Computed properties of RuCo2CuRh2Al6 (Pmm2)

This crystal was modelled from RuCo2Ni3Al6 (Pmm2; itself made from NiAl by substitution) by replacing 66.7% of the Ni by Rh in an ordered pattern, then replacing Ni by Cu.

The geometry is from r2SCAN (our DFT code, 500 eV cutoff) under symmetry constraints. Values from the hybrid HSE06 (our DFT code), the machine-learned potential PET-OMat-S and the hybrid HSEsol (our DFT code) follow a separate relaxation.

Computing times, on virtual CPUs of a shared AMD EPYC server
Method | k-points | One run
r2SCAN (our DFT code) | 10×5×4 | 93 s on 1 CPU
r2SCAN (VASP) | 10×5×4 | not given
r2SCAN+rVV10 (our DFT code) | 10×5×4 | 53 s on 1 CPU
TM (VASP) | 10×5×4 | not given
HSE06 (our DFT code) | 10×5×4 | 96 s on 6 CPUs
HSEsol (our DFT code) | 10×5×4 | 97 s on 6 CPUs
PET-OMat-S | n/a | under 1 s on 1 CPU
One run is the wall time to compute the 12-atom cell from scratch, at fixed geometry with those k-points, plus any analysis of its bands, orbitals and charges, which differs between methods.

The properties listed below are for a state with no moment on Co. HSE06 tends to make a metal's bands too wide and its moments too large, so a GGA is often nearer to measurement. HSEsol tends to make a metal's bands too wide and its moments too large, so a GGA is often nearer to measurement. HSEsol is HSE06's screened hybrid on PBEsol in place of PBE. The density of states is a broadened average over interpolated bands, and can be 20% or more from the value at the Fermi level itself.

{"space_group": "Pmm2 (No. 25)", "abc_angstrom": [2.968, 5.862, 8.668], "angles": [90, 90, 90], "sites": [["Al", "2h", 0.5, 0.2559, 0.8246], ["Al", "2h", 0.5, 0.2597, 0.5032], ["Al", "2h", 0.5, 0.2593, 0.1729], ["Co", "1b", 0, 0.5, 0.6643], ["Co", "1b", 0, 0.5, 0.3366], ["Cu", "1a", 0, 0, 0.0004], ["Rh", "1b", 0, 0.5, 0.9996], ["Rh", "1a", 0, 0, 0.329], ["Ru", "1a", 0, 0, 0.6686]]}

Property | r2SCAN | HSE06 | PET-OMat-S | HSEsol
Formation energy (eV/atom) | −0.738 | −0.796 | −0.716 | n/a
Volume per atom (Å³) | 12.57 | 12.49 | 12.90 | 12.25
Bulk modulus (GPa) | n/a | n/a | 170 | n/a
Density of states within 0.4 eV of E_F (states/eV per atom) | 0.36 | 0.25 | n/a | 0.24

It has no band gap in r2SCAN. It has none in HSE06 or HSEsol either.

At 0 K, PET-OMat-S finds no imaginary vibration in a supercell of 24 atoms.